Relaxed structures: ScZrNi2

In ScZrNi2, every Sc atom was replaced by Mg, Ti or Hf. Each began in the structure of ScZrNi2, and the atoms and the lattice relaxed within its symmetry.

ScZrNi2 (Amm2), relaxed in PBEsol (our DFT code):
{"group": "Amm2", "cell": {"a": 4.132, "b": 3.281, "c": 9.437}, "sites": [["Ni", "2a", 0, 0, 0.7211], ["Ni", "2b", 0.5, 0, 0.5612], ["Sc", "2a", 0, 0, 0.9998], ["Zr", "2b", 0.5, 0, 0.2804]]}

ScZrNi2 (Amm2), relaxed in vdW-DF-cx (VASP):
{"group": "Amm2", "cell": {"a": 4.139, "b": 3.28, "c": 9.469}, "sites": [["Ni", "2a", 0, 0, 0.7219], ["Ni", "2b", 0.5, 0, 0.5602], ["Sc", "2a", 0, 0, 0.9998], ["Zr", "2b", 0.5, 0, 0.2805]]}

MgZrNi2 (Amm2), relaxed in PBEsol (our DFT code):
{"group": "Amm2", "cell": {"a": 3.909, "b": 3.382, "c": 9.417}, "sites": [["Mg", "2a", 0, 0, 0.9949], ["Ni", "2a", 0, 0, 0.7156], ["Ni", "2b", 0.5, 0, 0.5682], ["Zr", "2b", 0.5, 0, 0.2837]]}

MgZrNi2 (Amm2), relaxed in vdW-DF-cx (VASP):
{"group": "Amm2", "cell": {"a": 3.924, "b": 3.38, "c": 9.443}, "sites": [["Mg", "2a", 0, 0, 0.9952], ["Ni", "2a", 0, 0, 0.7164], ["Ni", "2b", 0.5, 0, 0.5673], ["Zr", "2b", 0.5, 0, 0.2835]]}

TiZrNi2 (Amm2), relaxed in r2SCAN (our DFT code):
{"group": "Amm2", "cell": {"a": 3.989, "b": 3.106, "c": 9.751}, "sites": [["Ni", "2a", 0, 0, 0.7195], ["Ni", "2b", 0.5, 0, 0.554], ["Ti", "2a", 0, 0, 0.005], ["Zr", "2b", 0.5, 0, 0.2839]]}

TiZrNi2 (Amm2), relaxed in PBEsol (our DFT code):
{"group": "Amm2", "cell": {"a": 3.974, "b": 3.092, "c": 9.636}, "sites": [["Ni", "2a", 0, 0, 0.7196], ["Ni", "2b", 0.5, 0, 0.5544], ["Ti", "2a", 0, 0, 0.0041], ["Zr", "2b", 0.5, 0, 0.2843]]}

TiZrNi2 (Amm2), relaxed in vdW-DF-cx (VASP):
{"group": "Amm2", "cell": {"a": 3.977, "b": 3.104, "c": 9.639}, "sites": [["Ni", "2a", 0, 0, 0.7204], ["Ni", "2b", 0.5, 0, 0.554], ["Ti", "2a", 0, 0, 0.0037], ["Zr", "2b", 0.5, 0, 0.2843]]}

HfZrNi2 (Amm2), relaxed in PBEsol (our DFT code):
{"group": "Amm2", "cell": {"a": 4.013, "b": 3.243, "c": 9.799}, "sites": [["Hf", "2a", 0, 0, 0.0015], ["Ni", "2a", 0, 0, 0.7236], ["Ni", "2b", 0.5, 0, 0.5569], ["Zr", "2b", 0.5, 0, 0.2804]]}

HfZrNi2 (Amm2), relaxed in vdW-DF-cx (VASP):
{"group": "Amm2", "cell": {"a": 4.016, "b": 3.247, "c": 9.807}, "sites": [["Hf", "2a", 0, 0, 0.0016], ["Ni", "2a", 0, 0, 0.724], ["Ni", "2b", 0.5, 0, 0.5562], ["Zr", "2b", 0.5, 0, 0.2807]]}

TiZrNi2 (Amm2), held on the lattice of ScZrNi2, relaxed in r2SCAN (our DFT code):
{"group": "Amm2", "cell": {"a": 4.176, "b": 3.306, "c": 9.494}, "sites": [["Ni", "2a", 0, 0, 0.7168], ["Ni", "2b", 0.5, 0, 0.5579], ["Ti", "2a", 0, 0, 0.0059], ["Zr", "2b", 0.5, 0, 0.2818]]}

TiZrNi2 (Amm2), held on the lattice of ScZrNi2, relaxed in PBEsol (our DFT code):
{"group": "Amm2", "cell": {"a": 4.132, "b": 3.281, "c": 9.437}, "sites": [["Ni", "2a", 0, 0, 0.7163], ["Ni", "2b", 0.5, 0, 0.5584], ["Ti", "2a", 0, 0, 0.0052], ["Zr", "2b", 0.5, 0, 0.2825]]}

TiZrNi2 (Amm2), held on the lattice of ScZrNi2, relaxed in vdW-DF-cx (VASP):
{"group": "Amm2", "cell": {"a": 4.139, "b": 3.28, "c": 9.47}, "sites": [["Ni", "2a", 0, 0, 0.7179], ["Ni", "2b", 0.5, 0, 0.5575], ["Ti", "2a", 0, 0, 0.0046], ["Zr", "2b", 0.5, 0, 0.2824]]}
